Relaxed structures: NbPdCu4

One point defect at a time was put into NbPdCu4: Cu vacancy; Nb vacancy; B interstitial. The perfect cell has 24 atoms. Its lattice was held, and the atoms relaxed.

A neutral Cu vacancy in NbPdCu4 (F-43m), 24-atom cell, relaxed in r2SCAN:
{"group": "R3m", "cell": {"a": 9.565, "c": 11.715}, "sites": [["Cu", "9b", 0.0828, 0.1656, 0.7789], ["Cu", "9b", 0.1648, 0.0824, 0.4709], ["Cu", "9b", 0.1668, 0.3335, 0.9578], ["Cu", "18c", 0.0832, 0.4162, 0.7916], ["Nb", "3a", 0, 0, 0.9947], ["Nb", "9b", 0.0086, 0.5043, 0.0023], ["Pd", "3a", 0, 0, 0.2551], ["Pd", "9b", 0.1708, 0.3416, 0.5819]]}

A neutral Cu vacancy in NbPdCu4 (F-43m), 24-atom cell, relaxed in PBEsol:
{"group": "R3m", "cell": {"a": 9.518, "c": 11.657}, "sites": [["Cu", "9b", 0.0828, 0.1656, 0.7782], ["Cu", "9b", 0.1648, 0.0824, 0.4717], ["Cu", "9b", 0.1668, 0.3335, 0.9579], ["Cu", "18c", 0.0832, 0.4162, 0.7916], ["Nb", "3a", 0, 0, 0.9947], ["Nb", "9b", 0.0089, 0.5045, 0.0024], ["Pd", "3a", 0, 0, 0.2552], ["Pd", "9b", 0.171, 0.342, 0.5817]]}

A neutral Nb vacancy in NbPdCu4 (F-43m), 24-atom cell, relaxed in r2SCAN:
{"group": "P-43m", "cell": {"a": 6.764}, "sites": [["Cu", "4e", 0.3743, 0.3743, 0.3743], ["Cu", "12i", 0.1235, 0.1235, 0.3735], ["Nb", "3c", 0, 0.5, 0.5], ["Pd", "4e", 0.2601, 0.2601, 0.7399]]}

A neutral Nb vacancy in NbPdCu4 (F-43m), 24-atom cell, relaxed in PBEsol:
{"group": "P-43m", "cell": {"a": 6.73}, "sites": [["Cu", "4e", 0.3744, 0.3744, 0.3744], ["Cu", "12i", 0.1235, 0.1235, 0.3735], ["Nb", "3c", 0, 0.5, 0.5], ["Pd", "4e", 0.2598, 0.2598, 0.7402]]}

A neutral B interstitial in NbPdCu4 (F-43m), 24-atom cell, relaxed in r2SCAN:
25
Lattice="6.7637 0 0 0 -6.7637 0 0 0 -6.7637" pbc="T T T"
Nb 0.101 -0.101 -6.533
Cu 2.507 -5.957 -5.854
Cu 0.837 -4.252 -5.9
Cu 5.957 -2.507 -5.854
Cu 4.252 -0.837 -5.9
Pd 4.962 -4.962 -5.419
Pd 1.747 -1.747 -5.064
Cu 2.542 -4.24 -4.205
Cu 4.24 -2.542 -4.205
Cu 0.803 -5.875 -4.098
Cu 5.875 -0.803 -4.098
B 5.466 -5.466 -3.613
Nb 0.012 -3.427 -3.336
Nb 3.427 -0.012 -3.336
Cu 0.958 -0.958 -2.598
Cu 4.258 -4.258 -2.528
Cu 2.589 -2.589 -2.498
Cu 6.163 -6.163 -2.028
Pd 1.769 -5.052 -1.637
Pd 5.052 -1.769 -1.637
Cu 4.165 -5.93 -0.847
Cu 5.93 -4.165 -0.847
Cu 0.845 -2.535 -0.822
Cu 2.535 -0.845 -0.822
Nb 3.328 -3.328 -0.025

A neutral B interstitial in NbPdCu4 (F-43m), 24-atom cell, relaxed in PBEsol:
25
Lattice="6.7303 0 0 0 -6.7303 0 0 0 -6.7303" pbc="T T T"
Nb 0.1 -0.1 -6.496
Cu 0.828 -4.232 -5.87
Cu 4.232 -0.828 -5.87
Cu 2.492 -5.928 -5.825
Cu 5.928 -2.492 -5.825
Pd 4.929 -4.929 -5.39
Pd 1.737 -1.737 -5.037
Cu 2.529 -4.218 -4.187
Cu 4.218 -2.529 -4.187
Cu 0.802 -5.844 -4.074
Cu 5.844 -0.802 -4.074
B 5.455 -5.455 -3.605
Nb 0.017 -3.404 -3.32
Nb 3.404 -0.017 -3.32
Cu 0.955 -0.955 -2.587
Cu 4.246 -4.246 -2.53
Cu 2.581 -2.581 -2.481
Cu 6.133 -6.133 -2.012
Pd 1.756 -5.029 -1.628
Pd 5.029 -1.756 -1.628
Cu 4.14 -5.895 -0.844
Cu 5.895 -4.14 -0.844
Cu 0.842 -2.523 -0.817
Cu 2.523 -0.842 -0.817
Nb 3.31 -3.31 -0.024
